Relaxed structures: CdHg3ZnSe5

In CdHg3ZnSe5, one Se atom in 15 (site 4 of 5) was replaced by Cl, As or Bi. All runs used one cell of 30 atoms, in which the atoms and the lattice relaxed.

Cl substituting for Se (site 4 of 5) in CdHg3ZnSe5 (Imm2), 1 in 15, relaxed in r2SCAN:
30
Lattice="-4.2812 -4.2925 0 -4.2826 8.5865 0 2.1406 2.1463 -15.4452" pbc="T T T"
Cd 0 0 -15.359
Cd -4.273 4.294 -15.282
Cd -0.01 4.293 -15.282
Se -2.132 0.015 -13.788
Se -2.141 4.293 -13.755
Se -2.151 8.571 -13.788
Hg -2.141 -2.146 -12.194
Hg -2.124 2.136 -12.142
Hg -2.158 6.451 -12.142
Se -4.282 2.147 -10.576
Se 0.017 2.14 -10.569
Se -4.3 6.446 -10.569
Zn -4.261 -0.001 -9.296
Zn 0 0 -9.272
Zn -4.302 4.295 -9.296
Se -2.141 -0.001 -7.994
Se -6.422 4.295 -7.994
Se -2.141 4.293 -8.039
Hg -2.141 -2.146 -6.376
Hg -2.146 2.179 -6.421
Hg -2.136 6.408 -6.421
Se -4.304 -2.233 -4.761
Se -4.282 2.147 -4.771
Se -4.26 6.527 -4.761
Hg -3.948 -0.059 -3.38
Hg -4.615 4.353 -3.38
Hg 0 0 -3.016
Se -2.179 0.039 -1.439
Se -6.385 4.255 -1.439
Cl -2.141 4.293 -1.343

Cl substituting for Se (site 4 of 5) in CdHg3ZnSe5 (Imm2), 1 in 15, relaxed in PBEsol:
30
Lattice="-4.2519 -4.2629 0 -4.2537 8.5275 0 2.126 2.1314 -15.2788" pbc="T T T"
Cd 0 0 -15.193
Cd -4.247 4.258 -15.128
Cd -0.006 4.269 -15.128
Se -2.118 0.017 -13.639
Se -2.127 4.264 -13.615
Se -2.136 8.511 -13.639
Hg -2.126 -2.131 -12.067
Hg -2.111 2.126 -12.019
Hg -2.143 6.402 -12.019
Se -4.253 2.132 -10.466
Se 0.017 2.126 -10.46
Se -4.27 6.401 -10.46
Zn -4.234 -0.001 -9.193
Zn 0 0 -9.172
Zn -4.272 4.266 -9.193
Se -2.126 -0.003 -7.897
Se -6.38 4.268 -7.897
Se -2.127 4.264 -7.94
Hg -2.126 -2.131 -6.297
Hg -2.13 2.159 -6.344
Hg -2.124 6.369 -6.344
Se -4.275 -2.213 -4.707
Se -4.253 2.132 -4.719
Se -4.23 6.478 -4.707
Hg -3.942 -0.053 -3.325
Hg -4.564 4.317 -3.325
Hg 0 0 -2.993
Se -2.156 0.036 -1.427
Se -6.35 4.229 -1.427
Cl -2.127 4.264 -1.358

As substituting for Se (site 4 of 5) in CdHg3ZnSe5 (Imm2), 1 in 15, relaxed in r2SCAN:
30
Lattice="-4.2555 -4.2481 0 -4.2425 8.4831 0 2.1278 2.124 -15.4209" pbc="T T T"
Cd 0 0 -15.399
Cd 0.015 4.189 -15.369
Cd -4.258 4.294 -15.369
Se -2.108 -0.035 -13.788
Se -2.121 4.242 -13.782
Se -2.134 8.518 -13.788
Hg -2.141 2.102 -12.201
Hg -2.101 6.381 -12.201
Hg -2.128 -2.124 -12.125
Se -4.249 2.118 -10.561
Se -0.019 2.126 -10.559
Se -4.223 6.357 -10.559
Zn -4.269 0 -9.257
Zn 0 0 -9.271
Zn -4.229 4.235 -9.257
Se -2.127 0.004 -7.98
Se -6.371 4.231 -7.98
Se -2.121 4.242 -7.946
Hg -2.128 -2.124 -6.375
Hg -2.107 2.101 -6.32
Hg -2.135 6.383 -6.32
Se -4.227 -2.093 -4.739
Se -4.249 2.118 -4.745
Se -4.271 6.329 -4.739
Hg 0 0 -3.165
Hg -4.472 0.026 -3.054
Hg -4.026 4.209 -3.054
Se -2.141 -0.019 -1.58
Se -6.357 4.254 -1.58
As -2.121 4.242 -1.386

As substituting for Se (site 4 of 5) in CdHg3ZnSe5 (Imm2), 1 in 15, relaxed in PBEsol:
30
Lattice="-4.2285 -4.2261 0 -4.2106 8.4342 0 2.1143 2.113 -15.26" pbc="T T T"
Cd 0 0 -15.231
Cd 0.012 4.178 -15.216
Cd -4.223 4.256 -15.216
Se -2.1 -0.031 -13.646
Se -2.105 4.217 -13.641
Se -2.11 8.465 -13.646
Hg -2.122 2.092 -12.077
Hg -2.089 6.342 -12.077
Hg -2.114 -2.113 -12.014
Se -4.22 2.104 -10.458
Se -0.015 2.113 -10.455
Se -4.195 6.321 -10.455
Zn -4.237 -0.002 -9.162
Zn 0 0 -9.172
Zn -4.202 4.21 -9.162
Se -2.113 0.004 -7.885
Se -6.326 4.204 -7.885
Se -2.105 4.217 -7.857
Hg -2.114 -2.113 -6.299
Hg -2.1 2.093 -6.251
Hg -2.111 6.341 -6.251
Se -4.204 -2.086 -4.685
Se -4.22 2.104 -4.684
Se -4.235 6.294 -4.685
Hg 0 0 -3.13
Hg -4.403 0.015 -3.023
Hg -4.036 4.193 -3.023
Se -2.124 -0.02 -1.557
Se -6.315 4.229 -1.557
As -2.105 4.217 -1.39

Bi substituting for Se (site 4 of 5) in CdHg3ZnSe5 (Imm2), 1 in 15, relaxed in r2SCAN:
30
Lattice="-4.2481 -4.2815 0 -4.257 8.5717 0 2.1241 2.1407 -15.5793" pbc="T T T"
Cd 0 0 -15.554
Cd 0.022 3.999 -15.374
Cd -4.279 4.573 -15.374
Se -2.069 -0.074 -13.865
Se -2.188 8.646 -13.865
Se -2.128 4.286 -13.836
Hg -2.18 2.088 -12.307
Hg -2.077 6.484 -12.307
Hg -2.124 -2.141 -12.142
Se -4.253 2.145 -10.639
Se -0.054 2.147 -10.646
Se -4.203 6.425 -10.646
Zn -4.284 0.003 -9.353
Zn 0 0 -9.375
Zn -4.221 4.287 -9.353
Se -2.134 -0.001 -8.094
Se -6.371 4.291 -8.094
Se -2.128 4.286 -8.026
Hg -2.124 -2.141 -6.5
Hg -2.09 2.105 -6.445
Hg -2.167 6.466 -6.445
Se -4.253 2.145 -4.892
Se -4.212 -2.208 -4.844
Se -4.293 6.498 -4.844
Hg -4.46 -0.023 -3.319
Hg -4.046 4.314 -3.319
Hg 0 0 -3.103
Se -2.196 -0.054 -1.6
Se -6.309 4.344 -1.6
Bi -2.128 4.286 -1.299

Bi substituting for Se (site 4 of 5) in CdHg3ZnSe5 (Imm2), 1 in 15, relaxed in PBEsol:
30
Lattice="-4.2167 -4.2509 0 -4.2207 8.5057 0 2.1084 2.1254 -15.4566" pbc="T T T"
Cd 0 0 -15.431
Cd 0.018 3.987 -15.255
Cd -4.239 4.519 -15.255
Se -2.054 -0.069 -13.761
Se -2.167 8.575 -13.761
Se -2.11 4.253 -13.727
Hg -2.152 2.076 -12.21
Hg -2.069 6.43 -12.21
Hg -2.108 -2.125 -12.068
Se -4.219 2.127 -10.563
Se -0.047 2.13 -10.566
Se -4.173 6.375 -10.566
Zn -4.247 0.003 -9.281
Zn 0 0 -9.297
Zn -4.19 4.251 -9.281
Se -2.117 0.001 -8.017
Se -6.32 4.254 -8.017
Se -2.11 4.253 -7.958
Hg -2.108 -2.125 -6.443
Hg -2.074 2.098 -6.391
Hg -2.147 6.408 -6.391
Se -4.181 -2.189 -4.798
Se -4.219 2.127 -4.845
Se -4.256 6.444 -4.798
Hg -4.373 -0.02 -3.287
Hg -4.065 4.275 -3.287
Hg 0 0 -3.087
Se -2.178 -0.049 -1.587
Se -6.26 4.304 -1.587
Bi -2.11 4.253 -1.31
